Relaxed structures: Co2P

Biaxial strain was applied to Co2P in the (100) plane. Positive strain is tensile. The atoms and the rest of the lattice relaxed, so that the only stress is the imposed one.

Co2P (Pnma), -1.2% biaxial strain in the (100) plane, relaxed in PBEsol (VASP):
{"group": "Pnma", "cell": {"a": 5.496, "b": 3.427, "c": 6.454}, "sites": [["Co", "4c", 0.033, 0.75, 0.6678], ["Co", "4c", 0.1443, 0.75, 0.0637], ["P", "4c", 0.2476, 0.25, 0.8772]]}

Co2P (Pnma), +1.2% biaxial strain in the (100) plane, relaxed in PBEsol (VASP):
{"group": "Pnma", "cell": {"a": 5.322, "b": 3.51, "c": 6.61}, "sites": [["Co", "4c", 0.0323, 0.75, 0.6737], ["Co", "4c", 0.1474, 0.75, 0.0658], ["P", "4c", 0.2458, 0.75, 0.3806]]}

Co2P (Pnma), +2.4% biaxial strain in the (100) plane, relaxed in PBEsol (VASP):
{"group": "Pnma", "cell": {"a": 5.224, "b": 3.552, "c": 6.689}, "sites": [["Co", "4c", 0.0316, 0.75, 0.678], ["Co", "4c", 0.1496, 0.75, 0.0673], ["P", "4c", 0.2412, 0.75, 0.3832]]}

Co2P (Pnma), +2.4% biaxial strain in the (100) plane, other dimensions held, relaxed in PBEsol (VASP):
{"group": "Pnma", "cell": {"a": 5.411, "b": 3.552, "c": 6.689}, "sites": [["Co", "4c", 0.0311, 0.75, 0.6702], ["Co", "4c", 0.1455, 0.75, 0.0669], ["P", "4c", 0.2472, 0.75, 0.381]]}
